Relaxed structures: TiZr3SSe7

Biaxial strain was applied to TiZr3SSe7 in the (0001) plane. Positive strain is tensile. The atoms and the rest of the lattice relaxed, so that the only stress is the imposed one.

TiZr3SSe7 (P3m1), relaxed in HSE06+D3 (VASP):
{"group": "P3m1", "cell": {"a": 3.707, "c": 24.911}, "sites": [["S", "1a", 0, 0, 0.4368], ["Se", "1a", 0, 0, 0.1941], ["Se", "1a", 0, 0, 0.6848], ["Se", "1a", 0, 0, 0.9395], ["Se", "1c", "2/3", "1/3", 0.0676], ["Se", "1c", "2/3", "1/3", 0.3098], ["Se", "1c", "2/3", "1/3", 0.5576], ["Se", "1c", "2/3", "1/3", 0.8128], ["Ti", "1b", "1/3", "2/3", 0.252], ["Zr", "1b", "1/3", "2/3", 0.0035], ["Zr", "1b", "1/3", "2/3", 0.4927], ["Zr", "1b", "1/3", "2/3", 0.7488]]}

TiZr3SSe7 (P3m1), relaxed in LDA (CP2K):
{"group": "P3m1", "cell": {"a": 3.627, "c": 23.595}, "sites": [["S", "1a", 0, 0, 0.4316], ["Se", "1a", 0, 0, 0.1905], ["Se", "1a", 0, 0, 0.6801], ["Se", "1a", 0, 0, 0.936], ["Se", "1c", "2/3", "1/3", 0.0729], ["Se", "1c", "2/3", "1/3", 0.3144], ["Se", "1c", "2/3", "1/3", 0.5607], ["Se", "1c", "2/3", "1/3", 0.8169], ["Ti", "1b", "1/3", "2/3", 0.2526], ["Zr", "1b", "1/3", "2/3", 0.0044], ["Zr", "1b", "1/3", "2/3", 0.4913], ["Zr", "1b", "1/3", "2/3", 0.7485]]}

TiZr3SSe7 (P3m1), -0.5% biaxial strain in the (0001) plane, relaxed in HSE06+D3 (VASP):
{"group": "P3m1", "cell": {"a": 3.688, "c": 24.948}, "sites": [["S", "1a", 0, 0, 0.4365], ["Se", "1a", 0, 0, 0.194], ["Se", "1a", 0, 0, 0.6846], ["Se", "1a", 0, 0, 0.9392], ["Se", "1c", "2/3", "1/3", 0.0677], ["Se", "1c", "2/3", "1/3", 0.31], ["Se", "1c", "2/3", "1/3", 0.5578], ["Se", "1c", "2/3", "1/3", 0.8131], ["Ti", "1b", "1/3", "2/3", 0.252], ["Zr", "1b", "1/3", "2/3", 0.0035], ["Zr", "1b", "1/3", "2/3", 0.4927], ["Zr", "1b", "1/3", "2/3", 0.7488]]}

TiZr3SSe7 (P3m1), -0.5% biaxial strain in the (0001) plane, relaxed in rVV10 (our DFT code):
{"group": "P3m1", "cell": {"a": 3.735, "c": 24.46}, "sites": [["S", "1a", 0, 0, 0.4339], ["Se", "1a", 0, 0, 0.1918], ["Se", "1a", 0, 0, 0.6816], ["Se", "1a", 0, 0, 0.9368], ["Se", "1c", "2/3", "1/3", 0.0707], ["Se", "1c", "2/3", "1/3", 0.3134], ["Se", "1c", "2/3", "1/3", 0.5598], ["Se", "1c", "2/3", "1/3", 0.8154], ["Ti", "1b", "1/3", "2/3", 0.2526], ["Zr", "1b", "1/3", "2/3", 0.0038], ["Zr", "1b", "1/3", "2/3", 0.4917], ["Zr", "1b", "1/3", "2/3", 0.7484]]}

TiZr3SSe7 (P3m1), -0.5% biaxial strain in the (0001) plane, relaxed in r2SCAN+D3(BJ) (our DFT code):
{"group": "P3m1", "cell": {"a": 3.698, "c": 24.408}, "sites": [["S", "1a", 0, 0, 0.4345], ["Se", "1a", 0, 0, 0.1929], ["Se", "1a", 0, 0, 0.6829], ["Se", "1a", 0, 0, 0.9382], ["Se", "1c", "2/3", "1/3", 0.0697], ["Se", "1c", "2/3", "1/3", 0.312], ["Se", "1c", "2/3", "1/3", 0.5587], ["Se", "1c", "2/3", "1/3", 0.8144], ["Ti", "1b", "1/3", "2/3", 0.2524], ["Zr", "1b", "1/3", "2/3", 0.0039], ["Zr", "1b", "1/3", "2/3", 0.4919], ["Zr", "1b", "1/3", "2/3", 0.7486]]}

TiZr3SSe7 (P3m1), -0.5% biaxial strain in the (0001) plane, relaxed in LDA (CP2K):
{"group": "P3m1", "cell": {"a": 3.609, "c": 23.652}, "sites": [["S", "1a", 0, 0, 0.4315], ["Se", "1a", 0, 0, 0.1905], ["Se", "1a", 0, 0, 0.6798], ["Se", "1a", 0, 0, 0.9357], ["Se", "1c", "2/3", "1/3", 0.073], ["Se", "1c", "2/3", "1/3", 0.3147], ["Se", "1c", "2/3", "1/3", 0.5609], ["Se", "1c", "2/3", "1/3", 0.8171], ["Ti", "1b", "1/3", "2/3", 0.2527], ["Zr", "1b", "1/3", "2/3", 0.0043], ["Zr", "1b", "1/3", "2/3", 0.4914], ["Zr", "1b", "1/3", "2/3", 0.7484]]}

TiZr3SSe7 (P3m1), +0.5% biaxial strain in the (0001) plane, relaxed in HSE06+D3 (VASP):
{"group": "P3m1", "cell": {"a": 3.725, "c": 24.873}, "sites": [["S", "1a", 0, 0, 0.4371], ["Se", "1a", 0, 0, 0.1944], ["Se", "1a", 0, 0, 0.685], ["Se", "1a", 0, 0, 0.9397], ["Se", "1c", "2/3", "1/3", 0.0673], ["Se", "1c", "2/3", "1/3", 0.3096], ["Se", "1c", "2/3", "1/3", 0.5574], ["Se", "1c", "2/3", "1/3", 0.8126], ["Ti", "1b", "1/3", "2/3", 0.252], ["Zr", "1b", "1/3", "2/3", 0.0035], ["Zr", "1b", "1/3", "2/3", 0.4926], ["Zr", "1b", "1/3", "2/3", 0.7488]]}

TiZr3SSe7 (P3m1), +0.5% biaxial strain in the (0001) plane, relaxed in rVV10 (our DFT code):
{"group": "P3m1", "cell": {"a": 3.772, "c": 24.318}, "sites": [["S", "1a", 0, 0, 0.4342], ["Se", "1a", 0, 0, 0.1921], ["Se", "1a", 0, 0, 0.6818], ["Se", "1a", 0, 0, 0.9373], ["Se", "1c", "2/3", "1/3", 0.0706], ["Se", "1c", "2/3", "1/3", 0.313], ["Se", "1c", "2/3", "1/3", 0.5594], ["Se", "1c", "2/3", "1/3", 0.815], ["Ti", "1b", "1/3", "2/3", 0.2526], ["Zr", "1b", "1/3", "2/3", 0.0039], ["Zr", "1b", "1/3", "2/3", 0.4916], ["Zr", "1b", "1/3", "2/3", 0.7484]]}

TiZr3SSe7 (P3m1), +0.5% biaxial strain in the (0001) plane, relaxed in r2SCAN+D3(BJ) (our DFT code):
{"group": "P3m1", "cell": {"a": 3.736, "c": 24.293}, "sites": [["S", "1a", 0, 0, 0.4348], ["Se", "1a", 0, 0, 0.1933], ["Se", "1a", 0, 0, 0.6832], ["Se", "1a", 0, 0, 0.9386], ["Se", "1c", "2/3", "1/3", 0.0694], ["Se", "1c", "2/3", "1/3", 0.3116], ["Se", "1c", "2/3", "1/3", 0.5582], ["Se", "1c", "2/3", "1/3", 0.814], ["Ti", "1b", "1/3", "2/3", 0.2524], ["Zr", "1b", "1/3", "2/3", 0.004], ["Zr", "1b", "1/3", "2/3", 0.4918], ["Zr", "1b", "1/3", "2/3", 0.7486]]}

TiZr3SSe7 (P3m1), +0.5% biaxial strain in the (0001) plane, relaxed in LDA (CP2K):
{"group": "P3m1", "cell": {"a": 3.646, "c": 23.535}, "sites": [["S", "1a", 0, 0, 0.4318], ["Se", "1a", 0, 0, 0.1907], ["Se", "1a", 0, 0, 0.6803], ["Se", "1a", 0, 0, 0.9363], ["Se", "1c", "2/3", "1/3", 0.0728], ["Se", "1c", "2/3", "1/3", 0.3142], ["Se", "1c", "2/3", "1/3", 0.5605], ["Se", "1c", "2/3", "1/3", 0.8168], ["Ti", "1b", "1/3", "2/3", 0.2526], ["Zr", "1b", "1/3", "2/3", 0.0045], ["Zr", "1b", "1/3", "2/3", 0.4913], ["Zr", "1b", "1/3", "2/3", 0.7485]]}

TiZr3SSe7 (P3m1), +1% biaxial strain in the (0001) plane, relaxed in HSE06+D3 (VASP):
{"group": "P3m1", "cell": {"a": 3.744, "c": 24.827}, "sites": [["S", "1a", 0, 0, 0.4373], ["Se", "1a", 0, 0, 0.1946], ["Se", "1a", 0, 0, 0.6852], ["Se", "1a", 0, 0, 0.9399], ["Se", "1c", "2/3", "1/3", 0.0671], ["Se", "1c", "2/3", "1/3", 0.3094], ["Se", "1c", "2/3", "1/3", 0.5571], ["Se", "1c", "2/3", "1/3", 0.8124], ["Ti", "1b", "1/3", "2/3", 0.252], ["Zr", "1b", "1/3", "2/3", 0.0035], ["Zr", "1b", "1/3", "2/3", 0.4926], ["Zr", "1b", "1/3", "2/3", 0.7488]]}

TiZr3SSe7 (P3m1), +1% biaxial strain in the (0001) plane, relaxed in rVV10 (our DFT code):
{"group": "P3m1", "cell": {"a": 3.791, "c": 24.245}, "sites": [["S", "1a", 0, 0, 0.4343], ["Se", "1a", 0, 0, 0.1923], ["Se", "1a", 0, 0, 0.682], ["Se", "1a", 0, 0, 0.9375], ["Se", "1c", "2/3", "1/3", 0.0705], ["Se", "1c", "2/3", "1/3", 0.3128], ["Se", "1c", "2/3", "1/3", 0.5592], ["Se", "1c", "2/3", "1/3", 0.8149], ["Ti", "1b", "1/3", "2/3", 0.2526], ["Zr", "1b", "1/3", "2/3", 0.004], ["Zr", "1b", "1/3", "2/3", 0.4915], ["Zr", "1b", "1/3", "2/3", 0.7484]]}

TiZr3SSe7 (P3m1), +1% biaxial strain in the (0001) plane, relaxed in r2SCAN+D3(BJ) (our DFT code):
{"group": "P3m1", "cell": {"a": 3.754, "c": 24.235}, "sites": [["S", "1a", 0, 0, 0.435], ["Se", "1a", 0, 0, 0.1935], ["Se", "1a", 0, 0, 0.6834], ["Se", "1a", 0, 0, 0.9389], ["Se", "1c", "2/3", "1/3", 0.0693], ["Se", "1c", "2/3", "1/3", 0.3114], ["Se", "1c", "2/3", "1/3", 0.558], ["Se", "1c", "2/3", "1/3", 0.8138], ["Ti", "1b", "1/3", "2/3", 0.2524], ["Zr", "1b", "1/3", "2/3", 0.0041], ["Zr", "1b", "1/3", "2/3", 0.4917], ["Zr", "1b", "1/3", "2/3", 0.7486]]}

TiZr3SSe7 (P3m1), +1% biaxial strain in the (0001) plane, relaxed in LDA (CP2K):
{"group": "P3m1", "cell": {"a": 3.664, "c": 23.477}, "sites": [["S", "1a", 0, 0, 0.432], ["Se", "1a", 0, 0, 0.1908], ["Se", "1a", 0, 0, 0.6805], ["Se", "1a", 0, 0, 0.9365], ["Se", "1c", "2/3", "1/3", 0.0727], ["Se", "1c", "2/3", "1/3", 0.3139], ["Se", "1c", "2/3", "1/3", 0.5602], ["Se", "1c", "2/3", "1/3", 0.8166], ["Ti", "1b", "1/3", "2/3", 0.2525], ["Zr", "1b", "1/3", "2/3", 0.0045], ["Zr", "1b", "1/3", "2/3", 0.4912], ["Zr", "1b", "1/3", "2/3", 0.7485]]}

TiZr3SSe7 (P3m1), +1% biaxial strain in the (0001) plane, other dimensions held, relaxed in HSE06+D3 (VASP):
{"group": "P3m1", "cell": {"a": 3.744, "c": 24.916}, "sites": [["S", "1a", 0, 0, 0.4375], ["Se", "1a", 0, 0, 0.1947], ["Se", "1a", 0, 0, 0.6855], ["Se", "1a", 0, 0, 0.9402], ["Se", "1c", "2/3", "1/3", 0.0669], ["Se", "1c", "2/3", "1/3", 0.3092], ["Se", "1c", "2/3", "1/3", 0.557], ["Se", "1c", "2/3", "1/3", 0.8122], ["Ti", "1b", "1/3", "2/3", 0.2519], ["Zr", "1b", "1/3", "2/3", 0.0035], ["Zr", "1b", "1/3", "2/3", 0.4926], ["Zr", "1b", "1/3", "2/3", 0.7488]]}

TiZr3SSe7 (P3m1), +1% biaxial strain in the (0001) plane, other dimensions held, relaxed in rVV10 (our DFT code):
{"group": "P3m1", "cell": {"a": 3.791, "c": 24.392}, "sites": [["S", "1a", 0, 0, 0.4347], ["Se", "1a", 0, 0, 0.1925], ["Se", "1a", 0, 0, 0.6824], ["Se", "1a", 0, 0, 0.9378], ["Se", "1c", "2/3", "1/3", 0.0701], ["Se", "1c", "2/3", "1/3", 0.3125], ["Se", "1c", "2/3", "1/3", 0.5589], ["Se", "1c", "2/3", "1/3", 0.8146], ["Ti", "1b", "1/3", "2/3", 0.2526], ["Zr", "1b", "1/3", "2/3", 0.004], ["Zr", "1b", "1/3", "2/3", 0.4915], ["Zr", "1b", "1/3", "2/3", 0.7484]]}

TiZr3SSe7 (P3m1), +1% biaxial strain in the (0001) plane, other dimensions held, relaxed in r2SCAN+D3(BJ) (our DFT code):
{"group": "P3m1", "cell": {"a": 3.754, "c": 24.351}, "sites": [["S", "1a", 0, 0, 0.4353], ["Se", "1a", 0, 0, 0.1937], ["Se", "1a", 0, 0, 0.6836], ["Se", "1a", 0, 0, 0.9391], ["Se", "1c", "2/3", "1/3", 0.069], ["Se", "1c", "2/3", "1/3", 0.3112], ["Se", "1c", "2/3", "1/3", 0.5578], ["Se", "1c", "2/3", "1/3", 0.8135], ["Ti", "1b", "1/3", "2/3", 0.2524], ["Zr", "1b", "1/3", "2/3", 0.0041], ["Zr", "1b", "1/3", "2/3", 0.4918], ["Zr", "1b", "1/3", "2/3", 0.7486]]}

TiZr3SSe7 (P3m1), +1% biaxial strain in the (0001) plane, other dimensions held, relaxed in LDA (CP2K):
{"group": "P3m1", "cell": {"a": 3.664, "c": 23.603}, "sites": [["S", "1a", 0, 0, 0.4323], ["Se", "1a", 0, 0, 0.1911], ["Se", "1a", 0, 0, 0.6808], ["Se", "1a", 0, 0, 0.9369], ["Se", "1c", "2/3", "1/3", 0.0723], ["Se", "1c", "2/3", "1/3", 0.3137], ["Se", "1c", "2/3", "1/3", 0.5599], ["Se", "1c", "2/3", "1/3", 0.8163], ["Ti", "1b", "1/3", "2/3", 0.2525], ["Zr", "1b", "1/3", "2/3", 0.0045], ["Zr", "1b", "1/3", "2/3", 0.4911], ["Zr", "1b", "1/3", "2/3", 0.7485]]}
